Computed properties of Pt2Cu3Co3 (P-6m2)

This crystal was modelled from Ir2Cu3Al3 (P-6m2; itself made from IrAl3 by substitution) by replacing Ir by Pt, then replacing Pt by Ni, then replacing Al by Co, then replacing Ni by Pt.

Structure relaxed by PBE in the program Quantum ESPRESSO. Relaxed separately: the machine-learned potential PET-OMat-S.

Computing times, on virtual CPUs of a shared server
Method | k-points | One run
PBE (Quantum ESPRESSO) | 10×10×5 | 4.5 min on 8 CPUs
PET-OMat-S | n/a | under 1 s on 1 CPU
One run is the wall time to compute the 8-atom cell from scratch, at fixed geometry with those k-points, plus any analysis of its bands, orbitals and charges, which differs between methods.

A machine-learned potential finds that this structure, once disturbed, distorts and gains at least 178 meV per atom. The density of states is a broadened average over interpolated bands, and can be 20% or more from the value at the Fermi level itself. The spins were started parallel, and another order may lie lower.

The crystal is hexagonal (P-6m2). Its primitive cell in POSCAR format:
Pt2Cu3Co3
1.0
4.1977 0 0
-2.0988 3.6353 0
0 0 7.4078
Co Cu Pt
3 3 2
Direct
0.6667 0.3333 0.5
0.3333 0.6667 0.8443
0.3333 0.6667 0.1557
0.6667 0.3333 0
0 0 0.3372
0 0 0.6629
0 0 0
0.3333 0.6667 0.5

Property | Method and value
Formation energy (eV/atom) | PBE gives 0.266, PET-OMat-S gives 0.251
Spin moment per atom (μB) | PBE gives 0.82
Volume per atom (Å³) | PBE gives 14.13, PET-OMat-S gives 14.09
Bulk modulus (GPa) | PET-OMat-S gives 149
Density of states at E_F (states/eV per atom) | PBE gives 1.46

It has no band gap in PBE, and the states at the Fermi level are mainly Co d. The force field EAM disagrees on the volume per atom, giving 12.85 Å³. Local-orbital PBE in the program CP2K has no result, as it didn't converge within the allowed steps.

At 0 K, PET-OMat-S finds it unstable, with imaginary vibration at the zone centre (down to 71i cm⁻¹). In PBE it is unstable against its elements.